Zr4CuAu3In4 (P-43m)

Zr4CuAu3In4 was built from ZrAuIn (F-43m) by replacing 25% of the Au by Cu in an ordered pattern.

How was it computed?
r2SCAN: meta-GGA DFT (VASP), gave the structure
PBEsol: plane-wave DFT (GPAW), relaxed for itself
HLE17: meta-GGA DFT (VASP), at the r2SCAN geometry

Computing times, on virtual CPUs of a shared Intel Xeon server
Method | k-points | One run
r2SCAN (VASP) | 5×5×5 | not given
PBEsol (GPAW) | 5×5×5 | 2.3 min on 2 CPUs
HLE17 (VASP) | 5×5×5 | not given
HSE06 (VASP) | 3×3×3 | not given
One run is the wall time to compute the 12-atom cell from scratch, at fixed geometry with those k-points, plus any analysis of its bands, orbitals and charges, which differs between methods.

Optical values are for the mean permittivity over polarisations, from direct transitions, broadened by 0.1 eV or more, and lack excitons, local fields and phonons. They have a k-mesh of their own (8×8×8), which can leave them a few per cent off. The onset of absorption is not the band gap. In tests on known crystals, it was typically 23% too low in PBEsol and 8% too low in r2SCAN. In tests on known crystals, the index and extinction at 193 nm were typically 0.1 off, and at times 0.6. A method whose gap is too narrow can find absorption in a crystal that is really transparent at that wavelength. HLE17 is the meta-GGA TPSS with its exchange raised by a quarter and its correlation halved, for band gaps.

Where are the atoms?
The crystal is cubic (P-43m). Its primitive cell in POSCAR format:
Zr4CuAu3In4
1.0
0 0 -6.4094
0 -6.4094 0
-6.4094 0 0
Zr In Cu Au
4 4 1 3
Direct
0.0036 0.0036 0.0036
0.0036 0.4964 0.4964
0.4964 0.0036 0.4964
0.4964 0.4964 0.0036
0.4934 0.4934 0.4934
0.4934 0.0066 0.0066
0.0066 0.4934 0.0066
0.0066 0.0066 0.4934
0.25 0.25 0.25
0.25 0.75 0.75
0.75 0.25 0.75
0.75 0.75 0.25

What does the calculation predict?
Property | r2SCAN | PBEsol | HLE17
Band gap (eV) | 0.15 | 0.00 | 0.00
Formation energy (eV/atom) | −0.540 | −0.479 | n/a
Volume per atom (Å³) | 21.94 | 21.37 | n/a
Onset of strong absorption (10 per μm), in eV | 1.00 | n/a | n/a
Reflectance at 589 nm (%) | 52.8 | 54.4 | n/a
Refractive index at 589 nm | 4.65 | 4.51 | n/a
Extinction coefficient at 193 nm | 2.31 | 2.43 | n/a

The r2SCAN gap is so narrow that the bands may be crossed or inverted.

What is known of its stability?
Its r2SCAN energy of mixing from ZrAuIn and ZrCuIn in the F-43m structure is +9 meV/atom.